Relaxed structures: ZrPd3

Films of ZrPd3 were cut with (0001) or (10-11) faces. Each has the bulk's composition, and bare surfaces. The in-plane lattice was held at the bulk's, and all atoms relaxed.

The (10-11) surface of ZrPd3 (P63/mmc), 9.7 Å film, relaxed in r2SCAN (VASP):
36
Lattice="5.6485 0 0 -2.8242 10.4968 0 0 0 21.5853" pbc="T T F"
Pd 1.418 1.011 6.538
Pd 4.231 1.011 6.538
Pd 0 6.501 6.544
Zr 2.824 6.356 6.688
Pd 2.824 9.078 6.909
Zr 0 9.219 6.929
Pd 1.384 4.697 8.241
Pd 4.264 4.697 8.241
Pd 0 2.284 8.633
Zr 2.824 2.256 8.565
Pd -1.414 7.514 8.68
Pd 1.414 7.514 8.68
Pd -1.439 10.328 9.01
Pd 1.439 10.328 9.01
Pd 0 5.82 10.436
Zr 2.824 5.775 10.4
Pd 1.412 3.425 10.793
Pd 4.236 3.425 10.793
Zr 0 8.673 10.793
Pd 2.824 8.673 10.793
Pd 2.824 1.029 11.149
Zr 0 1.074 11.185
Pd -1.439 7.018 12.575
Pd 1.439 7.018 12.575
Pd -1.414 9.832 12.906
Pd 1.414 9.832 12.906
Zr 0 4.593 13.02
Pd 2.824 4.565 12.952
Pd 1.44 2.152 13.344
Pd 4.209 2.152 13.344
Zr 0 8.127 14.656
Pd 2.824 8.268 14.677
Zr 0 0.493 14.897
Pd 2.824 0.348 15.041
Pd -1.407 5.838 15.047
Pd 1.407 5.838 15.047

The (10-11) surface of ZrPd3 (P63/mmc), 9.7 Å film, relaxed in PBEsol (VASP):
36
Lattice="5.6034 0 0 -2.8017 10.4054 0 0 0 21.5853" pbc="T T F"
Pd 1.399 1.002 6.58
Pd 4.204 1.002 6.58
Pd 0 6.428 6.585
Zr 2.802 6.284 6.715
Pd 2.802 9 6.941
Zr 0 9.137 6.947
Pd 1.369 4.656 8.267
Pd 4.235 4.656 8.267
Zr 2.802 2.239 8.584
Pd 0 2.266 8.647
Pd -1.403 7.446 8.691
Pd 1.403 7.446 8.691
Pd -1.428 10.234 9.021
Pd 1.428 10.234 9.021
Zr 2.802 5.732 10.409
Pd 0 5.771 10.436
Pd 1.401 3.395 10.793
Pd 4.203 3.395 10.793
Zr 0 8.597 10.793
Pd 2.802 8.597 10.793
Pd 2.802 1.019 11.149
Zr 0 1.058 11.176
Pd -1.428 6.96 12.564
Pd 1.428 6.96 12.564
Pd 2.802 4.524 12.938
Pd -1.403 9.749 12.894
Pd 1.403 9.749 12.894
Zr 0 4.551 13.002
Pd 1.433 2.134 13.318
Pd 4.17 2.134 13.318
Zr 0 8.058 14.639
Pd 2.802 8.195 14.644
Zr 0 0.505 14.871
Pd 2.802 0.361 15
Pd -1.402 5.787 15.005
Pd 1.402 5.787 15.005
